Orthorhombic MgCdZn4Se2Te4 from first principles

This crystal was built from CdHg2SeTe2 (I-4m2; itself made from HgTe by substitution) by replacing Hg by Zn, then replacing 50% of the Cd by Mg in an ordered pattern.

Method
Structure relaxed by HSE06 in our DFT code. Relaxed separately: r2SCAN (our DFT code) and r2SCAN+SOC (our DFT code).

Computing times, on virtual CPUs of a shared Intel Xeon server
Method | k-points | One run
HSE06 (our DFT code) | 4×4×4 | 2.4 min on 6 CPUs
r2SCAN (our DFT code) | 4×4×4 | 3.7 min on 1 CPU
r2SCAN+SOC (our DFT code) | 4×4×4 | 3.8 min on 6 CPUs
HSE12 (our DFT code) | 3×3×3 | 3.8 min on 2 CPUs
One run is the wall time to compute the 12-atom cell from scratch, at fixed geometry with those k-points, plus any analysis of its bands, orbitals and charges, which differs between methods. Semilocal runs correct the energies, forces and stresses of HSE12 (our DFT code) for a coarse k-mesh, and a single run's time leaves them out.

Structure
The crystal is orthorhombic (C222). Its primitive cell in extended XYZ format, in Å:
12
Lattice="-4.3128 4.3128 0 -4.3129 -4.3129 0 -2.1564 -2.1564 9.2408" pbc="T T T"
Se -6.467 -0.002 4.62
Se -2.159 0.002 4.62
Mg 0 0 0
Cd -4.313 0 0
Te -8.655 -2.156 7.483
Te -4.284 -2.157 7.483
Te -4.314 2.186 1.758
Te -4.312 -2.186 1.758
Zn -6.469 -2.156 3.293
Zn -2.156 -2.156 3.296
Zn -4.313 -4.313 5.944
Zn -4.313 0 5.948

Stability
At 0 K, HSE06 finds no imaginary vibration at the zone centre.

Properties
Band gap (eV): HSE06 gives 2.03, r2SCAN gives 1.65, r2SCAN+SOC gives 1.42
Formation energy (eV/atom): HSE06 gives −0.732, r2SCAN gives −0.700, r2SCAN+SOC gives −0.693
Volume per atom (Å³): HSE06 gives 28.65, r2SCAN gives 28.33, r2SCAN+SOC gives 28.33
Harmonic-mean electron mass (m_e): r2SCAN gives 0.131, r2SCAN+SOC gives 0.127
Harmonic-mean hole mass (m_e): r2SCAN gives 0.28, r2SCAN+SOC gives 0.25

In HSE06 the gap is direct in this ordered cell. Local-orbital LDA in the program SIESTA disagrees on the formation energy, giving −0.425 eV/atom.